Computed properties of Zn3Cd2S4Se (Cm)

Zn3Cd2S4Se was built from Cd5S4Se (Imm2; itself made from CdS by substitution) by replacing 60% of the Cd by Zn in an ordered pattern.

The geometry is from r2SCAN (VASP, 450 eV cutoff) under symmetry constraints. Single-point runs followed with the hybrid HSE06@PBE (GPAW). Values from PBEsol (VASP) follow a separate relaxation.

Computing times, on virtual CPUs of a shared server
Method | k-points | One run
r2SCAN (VASP) | 6×6×6 | not given
r2SCAN (GPAW) | 6×6×6 | 11 min on 8 CPUs
PBEsol (VASP) | 6×6×6 | not given
mBJ (VASP) | 6×6×6 | not given
HSE06@PBE (GPAW) | 3×3×3 | 6.2 min on 4 CPUs
One run is the wall time to compute the 10-atom cell from scratch, at fixed geometry with those k-points, plus any analysis of its bands, orbitals and charges, which differs between methods.

The formation energy's elemental references include the S8 molecule.

data_Zn3Cd2S4Se
_symmetry_space_group_name_H-M 'Cm'
_symmetry_Int_Tables_number 8
_cell_length_a 20.609
_cell_length_b 3.964
_cell_length_c 5.686
_cell_angle_alpha 90
_cell_angle_beta 105.73
_cell_angle_gamma 90
loop_
_atom_site_label
_atom_site_fract_x
_atom_site_fract_y
_atom_site_fract_z
S1 0.1014 0 0.3223
S2 0.9052 0 0.1758
S3 0.2982 0 0.517
S4 0.7019 0 0.9707
Se1 0.4926 0 0.7611
Cd1 0.6009 0 0.5993
Zn1 0.9991 0 0.0186
Zn2 0.397 0 0.3929
Cd2 0.8041 0 0.8001
Zn3 0.1995 0 0.1922

Property | r2SCAN | HSE06@PBE | PBEsol
Band gap (eV) | 1.86 | 2.36 | 1.30
Formation energy (eV/atom) | −0.873 | n/a | −0.700
Volume per atom (Å³) | 22.36 | n/a | 21.93
Harmonic-mean electron mass (m_e) | 0.162 | n/a | 0.129
Harmonic-mean hole mass (m_e) | 0.38 | n/a | 0.30

In r2SCAN the gap is direct; the valence edge is mainly S p and Se p; the conduction edge is mainly S s, Zn s and Cd s.

At 0 K, the machine-learned potential PET-MAD-S 1.6 finds no imaginary vibration in a supercell of 80 atoms. Its r2SCAN energy of mixing from Cd5S4Se and Zn5S4Se in the Imm2 structure is +11 meV/atom.